Relaxed structures: Sr2RuZrO6

In Sr2RuZrO6 at 8 GPa, every Zr atom was replaced by Ti or Hf. Each began in the structure of Sr2RuZrO6, and the atoms and the lattice relaxed at 8 GPa within its symmetry.

Sr2RuZrO6 (P4/mmm), at 8 GPa, spin-polarized, relaxed in LAK (VASP):
{"group": "P4/mmm", "cell": {"a": 4.03, "c": 8.036}, "sites": [["O", "2e", 0, 0.5, 0.5], ["O", "2f", 0, 0.5, 0], ["O", "2h", 0.5, 0.5, 0.2567], ["Ru", "1d", 0.5, 0.5, 0.5], ["Sr", "2g", 0, 0, 0.2596], ["Zr", "1c", 0.5, 0.5, 0]]}

Sr2RuTiO6 (P4/mmm), at 8 GPa, spin-polarized, relaxed in LAK (VASP) (doubtful):
{"group": "P4/mmm", "cell": {"a": 3.903, "c": 7.84}, "sites": [["O", "2e", 0, 0.5, 0.5], ["O", "2f", 0, 0.5, 0], ["O", "2h", 0.5, 0.5, 0.2461], ["Ru", "1d", 0.5, 0.5, 0.5], ["Sr", "2g", 0, 0, 0.2465], ["Ti", "1c", 0.5, 0.5, 0]]}

Sr2RuHfO6 (P4/mmm), at 8 GPa, spin-polarized, relaxed in PBE (VASP):
{"group": "P4/mmm", "cell": {"a": 3.996, "c": 8.0}, "sites": [["Hf", "1c", 0.5, 0.5, 0], ["O", "2e", 0, 0.5, 0.5], ["O", "2f", 0, 0.5, 0], ["O", "2h", 0.5, 0.5, 0.2547], ["Ru", "1d", 0.5, 0.5, 0.5], ["Sr", "2g", 0, 0, 0.2577]]}

Sr2RuHfO6 (P4/mmm), at 8 GPa, spin-polarized, relaxed in LAK (VASP):
{"group": "P4/mmm", "cell": {"a": 4.001, "c": 8.009}, "sites": [["Hf", "1c", 0.5, 0.5, 0], ["O", "2e", 0, 0.5, 0.5], ["O", "2f", 0, 0.5, 0], ["O", "2h", 0.5, 0.5, 0.2542], ["Ru", "1d", 0.5, 0.5, 0.5], ["Sr", "2g", 0, 0, 0.2573]]}
